Crystal record: Li4Tl2CS (R-3m)

Li4Tl2CS was built from Na4Tl2CSe (R-3m; itself made from Na2TlSb by substitution) by replacing Na by Li, then replacing Se by S.

How was it computed?
Structure relaxed by PBE in the program VASP.

Computing times, on virtual CPUs of a shared server
Method | k-points | One run
PBE (VASP) | 12×12×12 | 3.6 min on 2 CPUs
One run is the wall time to compute the 8-atom cell from scratch, at fixed geometry with those k-points, plus any analysis of its bands, orbitals and charges, which differs between methods.

The density of states is a broadened average over interpolated bands, and can be 20% or more from the value at the Fermi level itself. The formation energy's elemental references include diamond-cubic C and the S8 molecule.

Where are the atoms?
The crystal is trigonal (R-3m). Its primitive cell in fractional coordinates:
a, b, c = 3.839, 3.839, 11.665 Å; α, β, γ = 99.47°, 90°, 120°
C 0.5 0 0.5
Li 0.3569 0.7138 0.0708
Li 0.6431 0.2862 0.9292
Li 0.9237 0.8474 0.7711
Li 0.0763 0.1526 0.2289
S 0 0 0
Tl 0.7958 0.5916 0.3874
Tl 0.2042 0.4084 0.6126

What does the calculation predict?
Formation energy (eV/atom): PBE gives −0.008
Volume per atom (Å³): PBE gives 18.27
Density of states at E_F (states/eV per atom): PBE gives 0.28

It has no band gap in PBE. The machine-learned potential PET-OMAD-S has no result, as it relaxes the parent to another structure.